Relaxed structures: PbBi

Biaxial strain was applied to PbBi in the (110) plane. Positive strain is tensile. Indices refer to the conventional cell of the ordered crystal (P4/mmm). On the cubic axes of the simpler crystal in which Pb and Bi aren't told apart, (110) is of the type {100}. The atoms and the rest of the lattice relaxed, so that the only stress is the imposed one.

PbBi (P4/mmm), -1% biaxial strain in the (110) plane, relaxed in PBE (ABINIT) (doubtful: the k-mesh, or the interpolation on it, may be too coarse):
{"group": "Cmmm", "cell": {"a": 4.949, "b": 5.079, "c": 5.121}, "sites": [["Bi", "2a", 0, 0, 0], ["Pb", "2c", 0, 0.5, 0.5]]}

PbBi (P4/mmm), -2% biaxial strain in the (110) plane, relaxed in PBE (ABINIT) (doubtful: the k-mesh, or the interpolation on it, may be too coarse):
{"group": "Cmmm", "cell": {"a": 4.899, "b": 5.177, "c": 5.069}, "sites": [["Bi", "2a", 0, 0, 0], ["Pb", "2c", 0, 0.5, 0.5]]}

PbBi (P4/mmm), -3% biaxial strain in the (110) plane, relaxed in PBE (ABINIT) (doubtful: the k-mesh, or the interpolation on it, may be too coarse):
{"group": "Cmmm", "cell": {"a": 4.849, "b": 5.275, "c": 5.018}, "sites": [["Bi", "2a", 0, 0, 0], ["Pb", "2c", 0, 0.5, 0.5]]}

PbBi (P4/mmm), -3% biaxial strain in the (110) plane, other dimensions held, relaxed in PBE (ABINIT) (doubtful: the k-mesh, or the interpolation on it, may be too coarse):
{"group": "Cmmm", "cell": {"a": 4.849, "b": 4.998, "c": 5.018}, "sites": [["Bi", "2a", 0, 0, 0], ["Pb", "2c", 0, 0.5, 0.5]]}
